Computed properties of CaAl2ZrO6 (R3)

This crystal was modelled from CaLa2ZrO6 (R3) by replacing La by Al.

We optimised the atoms and lattice with plane-wave r2SCAN in our DFT code, keeping the symmetry. We then ran the hybrid HSE06 (our DFT code) on the result. For comparison we relaxed it with PBEsol (our DFT code).

Computing times, on virtual CPUs of a shared AMD EPYC server
Method | k-points | One run
r2SCAN (our DFT code) | 5×5×5 | 37 s on 1 CPU
PBEsol (our DFT code) | 5×5×5 | 19 s on 1 CPU
r2SCAN (our DFT code, second run) | 5×5×5 | 16 s on 1 CPU
HSE06 (our DFT code) | 3×3×3 | 28 s on 1 CPU
HSE06+BSE (VASP) | 5×5×5 | not given
One run is the wall time to compute the 10-atom cell from scratch, at fixed geometry with those k-points, plus any analysis of its bands, orbitals and charges, which differs between methods. The time of a method with +BSE in its name includes its semilocal bands and screening, but not the run whose gap it borrows.

The crystal is trigonal (R3). Its primitive cell in JSON:
{"lattice_angstrom": [[2.5927, 1.4969, 4.3503], [-2.5927, 1.4969, 4.3503], [0.0, -2.9938, 4.3503]], "species": ["O", "O", "O", "O", "O", "O", "Ca", "Zr", "Al", "Al"], "fractional": [[0.5494, 0.9386, 0.154], [0.9386, 0.154, 0.5494], [0.154, 0.5494, 0.9386], [0.0679, 0.614, 0.4772], [0.614, 0.4772, 0.0679], [0.4772, 0.0679, 0.614], [0.0312, 0.0312, 0.0312], [0.5105, 0.5105, 0.5105], [0.7917, 0.7917, 0.7917], [0.2913, 0.2913, 0.2913]]}

Property | Method and value
Band gap (eV) | r2SCAN gives 4.91, HSE06 gives 6.05, PBEsol gives 4.42
Formation energy (eV/atom) | r2SCAN gives −3.393, PBEsol gives −3.189
Volume per atom (Å³) | r2SCAN gives 10.13, PBEsol gives 10.12
Mean static permittivity | r2SCAN gives 14.9, PBEsol gives 15.4
Bulk modulus (GPa) | PBEsol gives 166
Harmonic-mean hole mass (m_e) | r2SCAN gives 1.79, PBEsol gives 1.79

In r2SCAN the gap is indirect; the valence edge is mainly O p; the conduction edge is mainly Zr d. Excitons were added by the Bethe-Salpeter equation (HSE06+BSE, in VASP), on PBEsol bands moved rigidly to the gap of HSE06. In tests, such excitons' binding energies lay up to 35% above those of published calculations. The ions are held still. In a polar crystal their screening weakens the real binding, at times severalfold if it is well under 1 eV. The equation's k-mesh and limited bands can put its refractive index 5% off, or 10% near the absorption edge. HSE06's gap is often 1 to 3 eV too narrow in a wide-gap crystal, and about 1 eV in a thin film, which puts the excitons too low by as much, and an index up to 15% too high. In HSE06+BSE, the lowest direct exciton's binding energy is 0.86 eV, the lowest bright exciton's energy is 5.28 eV and the mean refractive index at 589 nm is 2.08. The binding energy counts from the smallest direct gap, and that exciton is bright.

At 0 K, r2SCAN finds no imaginary vibration at the zone centre.